Relaxed structures: Hf2TiCN2

Films of Hf2TiCN2 with (010) faces were cut to different thicknesses. Each has the bulk's composition, and bare surfaces. Indices refer to the conventional cell of the ordered crystal (Imm2). The in-plane lattice was held at the bulk's, and all atoms relaxed.

The (010) surface of Hf2TiCN2 (Imm2), 4.5 Å film, relaxed in PBE:
12
Lattice="9.5287 0 0 0 3.1779 0 0 0 15.2549" pbc="T T F"
N 0.035 0 6.42
N 3.197 0 6.547
C 6.28 0 6.493
Hf 7.901 1.589 6.542
Hf 1.616 1.589 6.559
Ti 4.793 1.589 6.692
Ti 0.029 0 8.563
Hf 3.137 0 8.713
Hf 6.38 0 8.695
N 7.961 1.589 8.708
C 1.515 1.589 8.762
N 4.799 1.589 8.835
